Relaxed structures: Ru

Hydrostatic pressure was applied to Ru. The atoms and the lattice relaxed at each pressure.

Ru (P63/mmc), relaxed in SCAN (VASP):
{"group": "P6_3/mmc", "cell": {"a": 2.697, "c": 4.245}, "sites": [["Ru", "2c", "1/3", "2/3", 0.25]]}

Ru (P63/mmc), at 1.5 GPa, relaxed in PBEsol (Quantum ESPRESSO):
{"group": "P6_3/mmc", "cell": {"a": 2.685, "c": 4.243}, "sites": [["Ru", "2c", "1/3", "2/3", 0.25]]}

Ru (P63/mmc), at 1.5 GPa, relaxed in SCAN (VASP):
{"group": "P6_3/mmc", "cell": {"a": 2.693, "c": 4.239}, "sites": [["Ru", "2c", "1/3", "2/3", 0.25]]}

Ru (P63/mmc), at 3 GPa, relaxed in SCAN (VASP):
{"group": "P6_3/mmc", "cell": {"a": 2.689, "c": 4.234}, "sites": [["Ru", "2c", "1/3", "2/3", 0.25]]}

Ru (P63/mmc), at 4.5 GPa, relaxed in PBEsol (Quantum ESPRESSO):
{"group": "P6_3/mmc", "cell": {"a": 2.677, "c": 4.233}, "sites": [["Ru", "2c", "1/3", "2/3", 0.25]]}

Ru (P63/mmc), at 4.5 GPa, relaxed in LDA (VASP):
{"group": "P6_3/mmc", "cell": {"a": 2.663, "c": 4.208}, "sites": [["Ru", "2c", "1/3", "2/3", 0.25]]}

Ru (P63/mmc), at 4.5 GPa, relaxed in SCAN (VASP):
{"group": "P6_3/mmc", "cell": {"a": 2.685, "c": 4.229}, "sites": [["Ru", "2c", "1/3", "2/3", 0.25]]}
